Computed properties of Ru3Co4Rh (Pmm2)

Ru3Co4Rh was derived from Ru3Rh5 (Pmm2) by replacing 80% of the Rh by Co in an ordered pattern.

How was it computed?
r2SCAN: meta-GGA DFT (VASP), gave the structure
PBEsol: plane-wave DFT (VASP), relaxed for itself
MACE-MPA-0: machine-learned potential, relaxed for itself
BEEF-vdW: plane-wave DFT (VASP), at the r2SCAN geometry

Computing times, on virtual CPUs of a shared Intel Xeon server
Method | k-points | One run
r2SCAN (VASP) | 15×9×4 | 5.3 min on 16 CPUs
PBEsol (VASP) | 15×9×4 | 4.2 min on 6 CPUs
BEEF-vdW (VASP) | 15×9×4 | 13 min on 2 CPUs
MACE-MPA-0 | n/a | under 1 s on 1 CPU
One run is the wall time to compute the 8-atom cell from scratch, at fixed geometry with those k-points, plus any analysis of its bands, orbitals and charges, which differs between methods.

r2SCAN tends to overstate a metal's moments. BEEF-vdW is a GGA with nonlocal correlation for dispersion forces, fitted with surface chemistry in mind. The density of states is a broadened average over interpolated bands, and can be 20% or more from the value at the Fermi level itself. The spins were started parallel, and another order may lie lower.

Where are the atoms?
The crystal is orthorhombic (Pmm2). Its primitive cell in extended XYZ format, in Å:
8
Lattice="2.6517 0 0 0 4.1674 0 0 0 8.9291" pbc="T T T"
Ru 0 0 8.808
Ru 0 2.084 1.453
Ru 1.326 0 2.252
Co 0 0 4.453
Co 1.326 0 6.604
Co 1.326 2.084 3.739
Co 1.326 2.084 8.135
Rh 0 2.084 5.948

What is known of its stability?
At 0 K, MACE-MPA-0 finds no imaginary vibration in a supercell of 64 atoms. In r2SCAN it is unstable against its elements.

What does the calculation predict?
Property | Method and value
Formation energy (eV/atom) | r2SCAN gives 0.116, PBEsol gives 0.089, MACE-MPA-0 gives 0.100
Spin moment per atom (μB) | r2SCAN gives 0.98, PBEsol gives 0.61, BEEF-vdW gives 0.73
Volume per atom (Å³) | r2SCAN gives 12.33, PBEsol gives 11.89, MACE-MPA-0 gives 12.51
Bulk modulus (GPa) | MACE-MPA-0 gives 237
Density of states within 0.4 eV of E_F (states/eV per atom) | r2SCAN gives 1.04, PBEsol gives 1.23, BEEF-vdW gives 1.24

It has no band gap in r2SCAN, and the states at the Fermi level are mainly Co d and Ru d.